Orthorhombic Pt4CuAgGa2 from first principles

Pt4CuAgGa2 was derived from Pt2CuGa (I4/mmm) by replacing 50% of the Cu by Ag in an ordered pattern.

Method
r2SCAN: meta-GGA DFT, gave the structure
HSE06: hybrid DFT, relaxed for itself
PBEsol: plane-wave DFT, relaxed for itself
PET-OMat-S: machine-learned potential, relaxed for itself

Computing times, on virtual CPUs of a shared AMD EPYC server
Method | k-points | One run
r2SCAN | 9×9×7 | 1.7 min on 1 CPU
PBEsol | 9×9×7 | 70 s on 1 CPU
r2SCAN+D3(BJ)-ATM | 9×9×7 | 42 s on 1 CPU
HSE06 | 7×7×6 | 54 s on 6 CPUs
PET-OMat-S | n/a | under 1 s on 1 CPU
One run is the wall time to compute the 8-atom cell from scratch, at fixed geometry with those k-points, plus any analysis of its bands, orbitals and charges, which differs between methods.

HSE06 tends to make a metal's bands too wide and its moments too large, so a GGA is often nearer to measurement. The density of states is a broadened average over interpolated bands, and can be 20% or more from the value at the Fermi level itself.

Structure
The crystal is orthorhombic (Cmmm). Its primitive cell in POSCAR format:
Pt4CuAgGa2
1.0
-2.0234 2.0234 3.5498
2.0234 -2.0234 3.5498
4.0807 4.0807 0
Ag Cu Ga Pt
1 1 2 4
Direct
0 0 0
0.5 0.5 0.5
0.5 0.5 0
0 0 0.5
0.5 0 0.2589
0 0.5 0.7411
0 0.5 0.2589
0.5 0 0.7411

Properties
Property | r2SCAN | HSE06 | PBEsol | PET-OMat-S
Formation energy (eV/atom) | −0.418 | −0.530 | −0.400 | −0.387
Volume per atom (Å³) | 14.66 | 14.68 | 14.44 | 15.08
Bulk modulus (GPa) | n/a | 197 | 211 | 177
Density of states within 0.4 eV of E_F (states/eV per atom) | 0.24 | 0.19 | 0.26 | n/a
Shear modulus (GPa) | n/a | 50 | 51 | 42
Debye temperature from elasticity (K) | n/a | 248 | 250 | 227

It has no band gap in r2SCAN. It has none in HSE06 either.

Stability
At 0 K, r2SCAN finds a vibration that is very soft or unstable, though HSE06 finds no imaginary vibration at the zone centre.